Relaxed structures: CdHgZn5S7

In CdHgZn5S7, every Zn atom was replaced by Be or Mg. Each began in the structure of CdHgZn5S7, and the atoms and the lattice relaxed within its symmetry.

CdHgBe5S7 (R3m), relaxed in PBEsol:
{"group": "R3m", "cell": {"a": 3.578, "c": 63.758}, "sites": [["Be", "3a", 0, 0, 0.3528], ["Be", "3a", 0, 0, 0.4975], ["Be", "3a", 0, 0, 0.6432], ["Be", "3a", 0, 0, 0.7879], ["Be", "3a", 0, 0, 0.9334], ["Cd", "3a", 0, 0, 0.0722], ["Hg", "3a", 0, 0, 0.2183], ["S", "3a", 0, 0, 0.1109], ["S", "3a", 0, 0, 0.2566], ["S", "3a", 0, 0, 0.3851], ["S", "3a", 0, 0, 0.5298], ["S", "3a", 0, 0, 0.6758], ["S", "3a", 0, 0, 0.8205], ["S", "3a", 0, 0, 0.966]]}

CdHgMg5S7 (R3m), relaxed in PBEsol:
{"group": "R3m", "cell": {"a": 4.044, "c": 68.965}, "sites": [["Cd", "3a", 0, 0, 0.0715], ["Hg", "3a", 0, 0, 0.2151], ["Mg", "3a", 0, 0, 0.3562], ["Mg", "3a", 0, 0, 0.4992], ["Mg", "3a", 0, 0, 0.6428], ["Mg", "3a", 0, 0, 0.7858], ["Mg", "3a", 0, 0, 0.9292], ["S", "3a", 0, 0, 0.108], ["S", "3a", 0, 0, 0.2517], ["S", "3a", 0, 0, 0.3916], ["S", "3a", 0, 0, 0.5346], ["S", "3a", 0, 0, 0.6783], ["S", "3a", 0, 0, 0.8213], ["S", "3a", 0, 0, 0.9647]]}
